Relaxed structures: Pb4CdSe5

In Pb4CdSe5, every Se atom was replaced by S or Te. Each began in the structure of Pb4CdSe5, and the atoms and the lattice relaxed within its symmetry.

Pb4CdSe5 (R-3m), relaxed in PBEsol (our DFT code):
{"group": "R-3m", "cell": {"a": 4.251, "c": 51.905}, "sites": [["Cd", "3a", 0, 0, 0], ["Pb", "6c", 0, 0, 0.2012], ["Pb", "6c", 0, 0, 0.3967], ["Se", "3b", 0, 0, 0.5], ["Se", "6c", 0, 0, 0.0977], ["Se", "6c", 0, 0, 0.305]]}

Pb4CdSe5 (R-3m), relaxed in LDA (CP2K):
{"group": "R-3m", "cell": {"a": 4.196, "c": 51.108}, "sites": [["Cd", "3a", 0, 0, 0], ["Pb", "6c", 0, 0, 0.201], ["Pb", "6c", 0, 0, 0.3972], ["Se", "3b", 0, 0, 0.5], ["Se", "6c", 0, 0, 0.0981], ["Se", "6c", 0, 0, 0.3044]]}

Pb4CdS5 (R-3m), relaxed in LDA (CP2K):
{"group": "R-3m", "cell": {"a": 4.056, "c": 49.413}, "sites": [["Cd", "3a", 0, 0, 0], ["Pb", "6c", 0, 0, 0.2011], ["Pb", "6c", 0, 0, 0.397], ["S", "3b", 0, 0, 0.5], ["S", "6c", 0, 0, 0.0979], ["S", "6c", 0, 0, 0.3047]]}

Pb4CdTe5 (R-3m), relaxed in r2SCAN (our DFT code):
{"group": "R-3m", "cell": {"a": 4.556, "c": 55.773}, "sites": [["Cd", "3a", 0, 0, 0], ["Pb", "6c", 0, 0, 0.201], ["Pb", "6c", 0, 0, 0.3973], ["Te", "3b", 0, 0, 0.5], ["Te", "6c", 0, 0, 0.0982], ["Te", "6c", 0, 0, 0.3041]]}

Pb4CdTe5 (R-3m), relaxed in LDA (CP2K):
{"group": "R-3m", "cell": {"a": 4.445, "c": 54.156}, "sites": [["Cd", "3a", 0, 0, 0], ["Pb", "6c", 0, 0, 0.201], ["Pb", "6c", 0, 0, 0.3975], ["Te", "3b", 0, 0, 0.5], ["Te", "6c", 0, 0, 0.0984], ["Te", "6c", 0, 0, 0.3038]]}

Pb4CdS5 (R-3m), held on the lattice of Pb4CdSe5, relaxed in PBEsol (our DFT code):
{"group": "R-3m", "cell": {"a": 4.251, "c": 51.905}, "sites": [["Cd", "3a", 0, 0, 0], ["Pb", "6c", 0, 0, 0.2012], ["Pb", "6c", 0, 0, 0.3966], ["S", "3b", 0, 0, 0.5], ["S", "6c", 0, 0, 0.0977], ["S", "6c", 0, 0, 0.3051]]}

Pb4CdS5 (R-3m), held on the lattice of Pb4CdSe5, relaxed in r2SCAN (our DFT code):
{"group": "R-3m", "cell": {"a": 4.297, "c": 52.652}, "sites": [["Cd", "3a", 0, 0, 0], ["Pb", "6c", 0, 0, 0.2011], ["Pb", "6c", 0, 0, 0.3966], ["S", "3b", 0, 0, 0.5], ["S", "6c", 0, 0, 0.0977], ["S", "6c", 0, 0, 0.3049]]}

Pb4CdS5 (R-3m), held on the lattice of Pb4CdSe5, relaxed in LDA (CP2K):
{"group": "R-3m", "cell": {"a": 4.196, "c": 51.104}, "sites": [["Cd", "3a", 0, 0, 0], ["Pb", "6c", 0, 0, 0.201], ["Pb", "6c", 0, 0, 0.397], ["S", "3b", 0, 0, 0.5], ["S", "6c", 0, 0, 0.098], ["S", "6c", 0, 0, 0.3047]]}
